Crystal record: La3N2 (R-3m)

This crystal was derived from Y3N2 (R-3m) by replacing Y by La.

How was it computed?
We optimised the atoms and lattice with plane-wave r2SCAN+D3(BJ) in our DFT code, keeping the symmetry. For comparison we relaxed it with the hybrid HSE06+D3(BJ) (our DFT code), rVV10 (our DFT code) and LDA (VASP).

Computing times, on virtual CPUs of a shared AMD EPYC server
Method | k-points | One run
r2SCAN+D3(BJ) (our DFT code) | 11×11×11 | 96 s on 1 CPU
r2SCAN+D3(BJ) (VASP) | 11×11×11 | not given
rVV10 (our DFT code) | 11×11×11 | 46 s on 1 CPU
LDA (VASP) | 11×11×11 | not given
LAK (VASP) | 11×11×11 | not given
HSE06+D3(BJ) (our DFT code) | 9×9×9 | 32 s on 8 CPUs
One run is the wall time to compute the 5-atom cell from scratch, at fixed geometry with those k-points, plus any analysis of its bands, orbitals and charges, which differs between methods.

HSE06+D3(BJ) (our DFT code): In tests on layered crystals, this functional made a layer's own lattice about 1% too small, and put the layers about 3% too close. HSE06+D3(BJ) tends to make a metal's bands too wide and its moments too large, so a GGA is often nearer to measurement. The density of states is a broadened average over interpolated bands, and can be 20% or more from the value at the Fermi level itself.

Where are the atoms?
The crystal is trigonal (R-3m). Its primitive cell in POSCAR format:
La3N2
1.0
1.8391 3.1854 0
-1.8391 3.1854 0
0 -2.1236 9.6869
N La
2 3
Direct
0.3904 0.3904 0.1711
0.6096 0.6096 0.8289
0 0 0
0.2328 0.2328 0.6983
0.7672 0.7672 0.3017

What is known of its stability?
At 0 K, r2SCAN+D3(BJ) finds no imaginary vibration at the zone centre.

What does the calculation predict?
Property | Method and value
Formation energy (eV/atom) | r2SCAN+D3(BJ) gives −1.281, HSE06+D3(BJ) gives −1.227, rVV10 gives −1.139, LDA gives −1.332
Volume per atom (Å³) | r2SCAN+D3(BJ) gives 22.70, HSE06+D3(BJ) gives 21.63, rVV10 gives 23.44, LDA gives 21.59
Bulk modulus (GPa) | HSE06+D3(BJ) gives 65, rVV10 gives 55
Density of states at E_F (states/eV per atom) | r2SCAN+D3(BJ) gives 0.61, HSE06+D3(BJ) gives 0.48, rVV10 gives 0.76, LDA gives 0.67
Shear modulus (GPa) | HSE06+D3(BJ) gives 16, rVV10 gives 12
Highest phonon at Γ (cm⁻¹) | r2SCAN+D3(BJ) gives 335, HSE06+D3(BJ) gives 374, rVV10 gives 309

It has no band gap in r2SCAN+D3(BJ), and the states at the Fermi level are mainly La d. It has none in HSE06+D3(BJ) either.